Relaxed structures: CrSiTe3

In CrSiTe3, one Te atom in 18 was replaced by P or I. All runs used one cell of 30 atoms, in which the atoms and the lattice relaxed.

P substituting for Te in CrSiTe3 (R-3), 1 in 18, spin-polarized, relaxed in PBE+D3(BJ):
30
Lattice="-6.7262 0.0001 -0.0118 -3.363 -5.8281 0.0062 0.0345 -0.041 19.6027" pbc="T T T"
Cr -3.367 -1.949 -0.002
Si -0.005 -0.004 1.104
Te -5.825 -5.805 1.683
Te -8.847 -3.716 1.674
Te -5.527 -2.142 1.677
Te -4.273 -3.891 4.918
Te -1.218 -1.736 4.903
Te -4.616 -0.171 4.898
Si -6.738 -3.876 5.466
Cr -3.374 -5.819 6.648
Cr -3.364 -1.923 6.601
Si -6.759 -3.875 7.737
Te -2.489 -3.858 8.335
Te -5.495 -1.77 8.302
Te -2.153 -0.15 8.342
Te -7.871 -5.718 11.304
Te -7.622 -2.019 11.293
P -4.513 -4.063 11.841
Si -3.387 -2.118 11.836
Cr -3.35 -5.8 12.89
Cr -6.589 -3.925 12.929
Si -3.316 -1.988 14.11
Te -8.8 -4.131 14.637
Te -5.794 -1.939 14.641
Te -5.43 -5.693 14.66
Te -4.535 -3.736 17.857
Te -1.217 -2.167 17.864
Te -4.235 -0.075 17.857
Si -6.694 -0.048 18.42
Cr -6.694 -3.931 19.539

I substituting for Te in CrSiTe3 (R-3), 1 in 18, spin-polarized, relaxed in PBE+D3(BJ):
30
Lattice="-6.7671 0.0054 0.0042 -3.3789 -5.8541 0.0072 -0.0124 -0.0174 19.8525" pbc="T T T"
Cr -3.389 -1.958 0.024
Si -0.007 -0.007 1.121
Te -5.847 -5.831 1.698
Te -8.899 -3.737 1.698
Te -5.564 -2.146 1.693
Te -4.3 -3.922 4.9
Te -1.211 -1.759 4.894
Te -4.636 -0.165 4.894
Si -6.764 -3.897 5.462
Cr -10.145 -5.847 6.634
Cr -3.381 -1.944 6.571
Si -6.761 -3.896 7.738
Te -2.456 -3.874 8.298
Te -5.511 -1.776 8.307
Te -2.17 -0.181 8.309
Te -7.999 -5.664 11.535
Te -7.681 -1.993 11.529
I -4.599 -4.014 11.559
Si -3.315 -1.834 12.221
Cr -6.771 -0.056 13.244
Cr -6.811 -3.932 13.3
Si -3.407 -1.996 14.505
Te -5.516 -5.693 14.965
Te -8.933 -4.163 14.96
Te -5.909 -1.964 14.961
Te -4.609 -3.735 18.139
Te -1.276 -2.147 18.138
Te -4.324 -0.054 18.139
Si -0.02 -0.028 18.697
Cr -6.785 -3.925 19.814
